Relaxed structures: Ba2ZrSnO6

Shear strain was applied to Ba2ZrSnO6 between [001] and [110]. The strain is the decrease of the right angle between them, in hundredths of a radian. Only the atoms relaxed in the strained cells.

Ba2ZrSnO6 (Fm-3m), relaxed in r2SCAN+SOC:
{"group": "Fm-3m", "cell": {"a": 8.331}, "sites": [["Ba", "8c", 0.25, 0.25, 0.25], ["O", "24e", 0, 0, 0.2514], ["Sn", "4b", 0, 0, 0.5], ["Zr", "4a", 0, 0, 0]]}

Ba2ZrSnO6 (Fm-3m), +1.2% shear strain between [001] and [110], relaxed in r2SCAN:
{"group": "C2/m", "cell": {"a": 10.146, "b": 5.891, "c": 5.891, "beta": 124.81}, "sites": [["Ba", "4i", 0.25, 0, 0.7496], ["O", "4i", 0.2486, 0.5, 0.7485], ["O", "8j", 0, 0.2514, 0.2514], ["Sn", "2d", 0, 0.5, 0.5], ["Zr", "2a", 0, 0, 0]]}

Ba2ZrSnO6 (Fm-3m), +1.2% shear strain between [001] and [110], relaxed in PBEsol:
{"group": "C2/m", "cell": {"a": 10.103, "b": 5.866, "c": 5.867, "beta": 124.81}, "sites": [["Ba", "4i", 0.25, 0, 0.7495], ["O", "4i", 0.2493, 0.5, 0.7493], ["O", "8j", 0, 0.2507, 0.2507], ["Sn", "2d", 0, 0.5, 0.5], ["Zr", "2a", 0, 0, 0]]}

Ba2ZrSnO6 (Fm-3m), +2.4% shear strain between [001] and [110], relaxed in r2SCAN:
{"group": "C2/m", "cell": {"a": 10.088, "b": 5.891, "c": 5.892, "beta": 124.35}, "sites": [["Ba", "4i", 0.25, 0, 0.7491], ["O", "4i", 0.2486, 0.5, 0.7485], ["O", "8j", 0, 0.2514, 0.2515], ["Sn", "2d", 0, 0.5, 0.5], ["Zr", "2a", 0, 0, 0]]}

Ba2ZrSnO6 (Fm-3m), +2.4% shear strain between [001] and [110], relaxed in PBEsol:
{"group": "C2/m", "cell": {"a": 10.046, "b": 5.866, "c": 5.867, "beta": 124.35}, "sites": [["Ba", "4i", 0.25, 0, 0.7491], ["O", "4i", 0.2493, 0.5, 0.7493], ["O", "8j", 0, 0.2507, 0.2507], ["Sn", "2d", 0, 0.5, 0.5], ["Zr", "2a", 0, 0, 0]]}

Ba2ZrSnO6 (Fm-3m), +3.6% shear strain between [001] and [110], relaxed in r2SCAN:
{"group": "C2/m", "cell": {"a": 10.031, "b": 5.891, "c": 5.892, "beta": 123.88}, "sites": [["Ba", "4i", 0.2499, 0, 0.7486], ["O", "4i", 0.2486, 0.5, 0.7485], ["O", "8j", 0.0001, 0.2514, 0.2515], ["Sn", "2d", 0, 0.5, 0.5], ["Zr", "2a", 0, 0, 0]]}

Ba2ZrSnO6 (Fm-3m), +3.6% shear strain between [001] and [110], relaxed in PBEsol:
{"group": "C2/m", "cell": {"a": 9.989, "b": 5.866, "c": 5.867, "beta": 123.88}, "sites": [["Ba", "4i", 0.2499, 0, 0.7486], ["O", "4i", 0.2493, 0.5, 0.7494], ["O", "8j", 0, 0.2507, 0.2508], ["Sn", "2d", 0, 0.5, 0.5], ["Zr", "2a", 0, 0, 0]]}

Ba2ZrSnO6 (Fm-3m), +3.6% shear strain between [001] and [110], relaxed in r2SCAN+SOC:
{"group": "C2/m", "cell": {"a": 10.03, "b": 5.891, "c": 5.892, "beta": 123.88}, "sites": [["Ba", "4i", 0.2499, 0, 0.7486], ["O", "4i", 0.2486, 0.5, 0.7485], ["O", "8j", 0.0001, 0.2514, 0.2515], ["Sn", "2d", 0, 0.5, 0.5], ["Zr", "2a", 0, 0, 0]]}
